Ba2In5AlGa2 (P-4m2)

Ba2In5AlGa2 was built from Ba2In5Al3 (P-4m2) by replacing 66.7% of the Al by Ga in an ordered pattern.

The geometry is from r2SCAN (VASP, 520 eV cutoff) under symmetry constraints. Single-point runs followed with TM (VASP). Values from PBEsol (GPAW) and the machine-learned potential PET-OMAD-S follow a separate relaxation.

Computing times, on virtual CPUs of a shared Intel Xeon server
Method | k-points | One run
r2SCAN (VASP) | 7×7×3 | not given
r2SCAN (GPAW) | 7×7×3 | 9.2 min on 6 CPUs
PBEsol (GPAW) | 7×7×3 | 2.4 min on 2 CPUs
TM (VASP) | 7×7×3 | not given
PET-OMAD-S | n/a | under 1 s on 1 CPU
One run is the wall time to compute the 10-atom cell from scratch, at fixed geometry with those k-points, plus any analysis of its bands, orbitals and charges, which differs between methods.

TM is Tao and Mo's meta-GGA, which comes from an expansion of the density matrix. The density of states is a broadened average over interpolated bands, and can be 20% or more from the value at the Fermi level itself.

The crystal is tetragonal (P-4m2). Its primitive cell in extended XYZ format, in Å:
10
Lattice="4.8135 0 0 0 4.8135 0 0 0 11.7232" pbc="T T T"
Al 0 0 5.862
Ga 0 2.407 7.268
Ga 2.407 0 4.456
In 0 0 0
In 2.407 2.407 0
In 2.407 2.407 5.862
In 0 2.407 9.989
In 2.407 0 1.734
Ba 0 2.407 3.076
Ba 2.407 0 8.647

Property | Method and value
Formation energy (eV/atom) | r2SCAN gives −0.465, PBEsol gives −0.393, PET-OMAD-S gives −0.379
Volume per atom (Å³) | r2SCAN gives 27.16, PBEsol gives 26.25, PET-OMAD-S gives 26.32
Density of states within 0.4 eV of E_F (states/eV per atom) | r2SCAN gives 0.27, PBEsol gives 0.31, TM gives 0.32

It has no band gap in r2SCAN.

At 0 K, PET-OMAD-S finds almost no stiffness against one strain.